Relaxed structures: PtCu

In PtCu, every Cu atom was replaced by Co or Ni. Each began in the structure of PtCu, and the atoms and the lattice relaxed within its symmetry.

PtCu (R-3m), relaxed in PBEsol (VASP):
{"group": "R-3m", "cell": {"a": 2.696, "c": 12.774}, "sites": [["Cu", "3a", 0, 0, 0], ["Pt", "3b", 0, 0, 0.5]]}

PtCu (R-3m), relaxed in WC (Quantum ESPRESSO):
{"group": "R-3m", "cell": {"a": 2.701, "c": 12.766}, "sites": [["Cu", "3a", 0, 0, 0], ["Pt", "3b", 0, 0, 0.5]]}

PtCo (R-3m), spin-polarized, relaxed in PBEsol (VASP):
{"group": "R-3m", "cell": {"a": 2.664, "c": 12.741}, "sites": [["Co", "3a", 0, 0, 0], ["Pt", "3b", 0, 0, 0.5]]}

PtCo (R-3m), spin-polarized, relaxed in WC (Quantum ESPRESSO):
{"group": "R-3m", "cell": {"a": 2.671, "c": 12.759}, "sites": [["Co", "3a", 0, 0, 0], ["Pt", "3b", 0, 0, 0.5]]}

PtNi (R-3m), spin-polarized, relaxed in PBEsol (VASP):
{"group": "R-3m", "cell": {"a": 2.676, "c": 12.571}, "sites": [["Ni", "3a", 0, 0, 0], ["Pt", "3b", 0, 0, 0.5]]}

PtNi (R-3m), spin-polarized, relaxed in WC (Quantum ESPRESSO):
{"group": "R-3m", "cell": {"a": 2.683, "c": 12.584}, "sites": [["Ni", "3a", 0, 0, 0], ["Pt", "3b", 0, 0, 0.5]]}

PtNi (R-3m), held on the lattice of PtCu, spin-polarized, relaxed in PBEsol (VASP):
{"group": "R-3m", "cell": {"a": 2.696, "c": 12.774}, "sites": [["Ni", "3a", 0, 0, 0], ["Pt", "3b", 0, 0, 0.5]]}

PtNi (R-3m), held on the lattice of PtCu, spin-polarized, relaxed in WC (Quantum ESPRESSO):
{"group": "R-3m", "cell": {"a": 2.701, "c": 12.767}, "sites": [["Ni", "3a", 0, 0, 0], ["Pt", "3b", 0, 0, 0.5]]}
